Computed properties of CuGaTi2S6 (P4/mmm)

This crystal was derived from CuGaTi2O6 (P4/mmm; itself made from PbTiO3 by substitution) by replacing O by S.

PBE: plane-wave DFT, gave the structure
MACE-MPA-0: machine-learned potential, relaxed for itself

Computing times, on virtual CPUs of a shared Intel Xeon (Granite Rapids) server
Method | k-points | One run
PBE | 7×7×4 | 79 s on 1 CPU
r2SCAN | 7×7×4 | 56 s on 1 CPU
HSE03 | 4×4×2 | 5.3 min on 1 CPU
MACE-MPA-0 | n/a | under 1 s on 1 CPU
One run is the wall time to compute the 10-atom cell from scratch, at fixed geometry with those k-points, plus any analysis of its bands, orbitals and charges, which differs between methods.

A machine-learned potential finds that this structure, once disturbed, distorts and gains at least 453 meV per atom. The density of states is a broadened average over interpolated bands, and can be 20% or more from the value at the Fermi level itself. The formation energy's elemental references include the S8 molecule.

The crystal is tetragonal (P4/mmm). Its primitive cell in POSCAR format:
CuGaTi2S6
1.0
4.7261 0 0
0 4.7261 0
0 0 9.3805
S Ti Cu Ga
6 2 1 1
Direct
0 0.5 0.2742
0.5 0 0.2742
0.5 0.5 0
0 0.5 0.7258
0.5 0 0.7258
0.5 0.5 0.5
0.5 0.5 0.2517
0.5 0.5 0.7483
0 0 0.5
0 0 0

At 0 K, MACE-MPA-0 finds it unstable, with imaginary vibration at the zone centre (down to 144i cm⁻¹).

Formation energy (eV/atom): PBE gives −0.348, MACE-MPA-0 gives −0.299
Volume per atom (Å³): PBE gives 20.95, MACE-MPA-0 gives 20.27
Density of states at E_F (states/eV per atom): PBE gives 0.44

It has no band gap in PBE, and the states at the Fermi level are mainly S p. With 9×9×5 k-points in place of 7×7×4, PBE gives a density of states at E_F of 0.40 states/eV per atom.